Relaxed structures: Ba2UMnS6

In Ba2UMnS6, every Mn atom was replaced by Mg, Co or Cu. Each began in the structure of Ba2UMnS6, and the atoms and the lattice relaxed within its symmetry.

Ba2UMgS6 (Fm-3m), unstable to distortion according to a learned potential, relaxed in r2SCAN (VASP):
{"group": "Fm-3m", "cell": {"a": 10.063}, "sites": [["Ba", "8c", 0.25, 0.25, 0.25], ["Mg", "4b", 0, 0, 0.5], ["S", "24e", 0, 0, 0.2502], ["U", "4a", 0, 0, 0]]}

Ba2UCuS6 (Fm-3m), unstable to distortion according to a learned potential, relaxed in r2SCAN (VASP):
{"group": "Fm-3m", "cell": {"a": 9.879}, "sites": [["Ba", "8c", 0.25, 0.25, 0.25], ["Cu", "4b", 0, 0, 0.5], ["S", "24e", 0, 0, 0.2548], ["U", "4a", 0, 0, 0]]}
